Relaxed structures: SrLaAg2Sb2

In SrLaAg2Sb2, every Sb atom was replaced by P, As, Pb or Bi. Each began in the structure of SrLaAg2Sb2, and the atoms and the lattice relaxed within its symmetry.

SrLaAg2Sb2 (P-3m1), relaxed in optPBE-vdW (VASP):
{"group": "P-3m1", "cell": {"a": 4.804, "c": 8.518}, "sites": [["Ag", "2d", "1/3", "2/3", 0.28], ["La", "1b", 0, 0, 0.5], ["Sb", "2d", "1/3", "2/3", 0.7501], ["Sr", "1a", 0, 0, 0]]}

SrLaAg2Sb2 (P-3m1), relaxed in r2SCAN+SOC (our DFT code):
{"group": "P-3m1", "cell": {"a": 4.73, "c": 8.648}, "sites": [["Ag", "2d", "1/3", "2/3", 0.2783], ["La", "1b", 0, 0, 0.5], ["Sb", "2d", "1/3", "2/3", 0.7491], ["Sr", "1a", 0, 0, 0]]}

SrLaAg2P2 (P-3m1), relaxed in optPBE-vdW (VASP):
{"group": "P-3m1", "cell": {"a": 4.401, "c": 8.38}, "sites": [["Ag", "2d", "1/3", "2/3", 0.2624], ["La", "1b", 0, 0, 0.5], ["P", "2d", "1/3", "2/3", 0.7465], ["Sr", "1a", 0, 0, 0]]}

SrLaAg2P2 (P-3m1), relaxed in r2SCAN+SOC (our DFT code):
{"group": "P-3m1", "cell": {"a": 4.348, "c": 8.419}, "sites": [["Ag", "2d", "1/3", "2/3", 0.262], ["La", "1b", 0, 0, 0.5], ["P", "2d", "1/3", "2/3", 0.7459], ["Sr", "1a", 0, 0, 0]]}

SrLaAg2P2 (P-3m1), relaxed in HSE06 (our DFT code):
{"group": "P-3m1", "cell": {"a": 4.356, "c": 8.38}, "sites": [["Ag", "2d", "1/3", "2/3", 0.2603], ["La", "1b", 0, 0, 0.5], ["P", "2d", "1/3", "2/3", 0.7421], ["Sr", "1a", 0, 0, 0]]}

SrLaAg2As2 (P-3m1), relaxed in optPBE-vdW (VASP):
{"group": "P-3m1", "cell": {"a": 4.566, "c": 8.335}, "sites": [["Ag", "2d", "1/3", "2/3", 0.2676], ["As", "2d", "1/3", "2/3", 0.7488], ["La", "1b", 0, 0, 0.5], ["Sr", "1a", 0, 0, 0]]}

SrLaAg2As2 (P-3m1), relaxed in r2SCAN+SOC (our DFT code):
{"group": "P-3m1", "cell": {"a": 4.486, "c": 8.432}, "sites": [["Ag", "2d", "1/3", "2/3", 0.2675], ["As", "2d", "1/3", "2/3", 0.749], ["La", "1b", 0, 0, 0.5], ["Sr", "1a", 0, 0, 0]]}

SrLaAg2As2 (P-3m1), relaxed in HSE06 (our DFT code):
{"group": "P-3m1", "cell": {"a": 4.499, "c": 8.392}, "sites": [["Ag", "2d", "1/3", "2/3", 0.2652], ["As", "2d", "1/3", "2/3", 0.7448], ["La", "1b", 0, 0, 0.5], ["Sr", "1a", 0, 0, 0]]}

SrLaAg2Pb2 (P-3m1), unstable to distortion according to a learned potential, relaxed in PBEsol (our DFT code):
{"group": "P-3m1", "cell": {"a": 4.921, "c": 7.874}, "sites": [["Ag", "2d", "1/3", "2/3", 0.2751], ["La", "1b", 0, 0, 0.5], ["Pb", "2d", "1/3", "2/3", 0.7202], ["Sr", "1a", 0, 0, 0]]}

SrLaAg2Pb2 (P-3m1), unstable to distortion according to a learned potential, relaxed in optPBE-vdW (VASP):
{"group": "P-3m1", "cell": {"a": 5.011, "c": 8.07}, "sites": [["Ag", "2d", "1/3", "2/3", 0.261], ["La", "1b", 0, 0, 0.5], ["Pb", "2d", "1/3", "2/3", 0.7224], ["Sr", "1a", 0, 0, 0]]}

SrLaAg2Pb2 (P-3m1), unstable to distortion according to a learned potential, relaxed in r2SCAN+SOC (our DFT code):
{"group": "P-3m1", "cell": {"a": 4.917, "c": 8.176}, "sites": [["Ag", "2d", "1/3", "2/3", 0.2607], ["La", "1b", 0, 0, 0.5], ["Pb", "2d", "1/3", "2/3", 0.7257], ["Sr", "1a", 0, 0, 0]]}

SrLaAg2Pb2 (P-3m1), unstable to distortion according to a learned potential, relaxed in HSE06 (our DFT code):
{"group": "P-3m1", "cell": {"a": 4.973, "c": 8.071}, "sites": [["Ag", "2d", "1/3", "2/3", 0.2709], ["La", "1b", 0, 0, 0.5], ["Pb", "2d", "1/3", "2/3", 0.7203], ["Sr", "1a", 0, 0, 0]]}

SrLaAg2Bi2 (P-3m1), relaxed in PBEsol (our DFT code):
{"group": "P-3m1", "cell": {"a": 4.845, "c": 8.31}, "sites": [["Ag", "2d", "1/3", "2/3", 0.289], ["Bi", "2d", "1/3", "2/3", 0.751], ["La", "1b", 0, 0, 0.5], ["Sr", "1a", 0, 0, 0]]}

SrLaAg2Bi2 (P-3m1), relaxed in optPBE-vdW (VASP):
{"group": "P-3m1", "cell": {"a": 4.968, "c": 8.413}, "sites": [["Ag", "2d", "1/3", "2/3", 0.2918], ["Bi", "2d", "1/3", "2/3", 0.753], ["La", "1b", 0, 0, 0.5], ["Sr", "1a", 0, 0, 0]]}

SrLaAg2Bi2 (P-3m1), relaxed in r2SCAN+SOC (our DFT code):
{"group": "P-3m1", "cell": {"a": 4.869, "c": 8.596}, "sites": [["Ag", "2d", "1/3", "2/3", 0.2919], ["Bi", "2d", "1/3", "2/3", 0.7544], ["La", "1b", 0, 0, 0.5], ["Sr", "1a", 0, 0, 0]]}

SrLaAg2Bi2 (P-3m1), relaxed in HSE06 (our DFT code):
{"group": "P-3m1", "cell": {"a": 4.882, "c": 8.565}, "sites": [["Ag", "2d", "1/3", "2/3", 0.2871], ["Bi", "2d", "1/3", "2/3", 0.75], ["La", "1b", 0, 0, 0.5], ["Sr", "1a", 0, 0, 0]]}

SrLaAg2As2 (P-3m1), held on the lattice of SrLaAg2Sb2, relaxed in r2SCAN (our DFT code):
{"group": "P-3m1", "cell": {"a": 4.732, "c": 8.646}, "sites": [["Ag", "2d", "1/3", "2/3", 0.2743], ["As", "2d", "1/3", "2/3", 0.7419], ["La", "1b", 0, 0, 0.5], ["Sr", "1a", 0, 0, 0]]}

SrLaAg2As2 (P-3m1), held on the lattice of SrLaAg2Sb2, relaxed in PBEsol (our DFT code):
{"group": "P-3m1", "cell": {"a": 4.691, "c": 8.417}, "sites": [["Ag", "2d", "1/3", "2/3", 0.2736], ["As", "2d", "1/3", "2/3", 0.7382], ["La", "1b", 0, 0, 0.5], ["Sr", "1a", 0, 0, 0]]}

SrLaAg2As2 (P-3m1), held on the lattice of SrLaAg2Sb2, relaxed in optPBE-vdW (VASP):
{"group": "P-3m1", "cell": {"a": 4.804, "c": 8.52}, "sites": [["Ag", "2d", "1/3", "2/3", 0.2732], ["As", "2d", "1/3", "2/3", 0.7409], ["La", "1b", 0, 0, 0.5], ["Sr", "1a", 0, 0, 0]]}

SrLaAg2As2 (P-3m1), held on the lattice of SrLaAg2Sb2, relaxed in r2SCAN+SOC (our DFT code):
{"group": "P-3m1", "cell": {"a": 4.73, "c": 8.648}, "sites": [["Ag", "2d", "1/3", "2/3", 0.2744], ["As", "2d", "1/3", "2/3", 0.742], ["La", "1b", 0, 0, 0.5], ["Sr", "1a", 0, 0, 0]]}

SrLaAg2As2 (P-3m1), held on the lattice of SrLaAg2Sb2, relaxed in HSE06 (our DFT code):
{"group": "P-3m1", "cell": {"a": 4.744, "c": 8.588}, "sites": [["Ag", "2d", "1/3", "2/3", 0.2729], ["As", "2d", "1/3", "2/3", 0.7384], ["La", "1b", 0, 0, 0.5], ["Sr", "1a", 0, 0, 0]]}
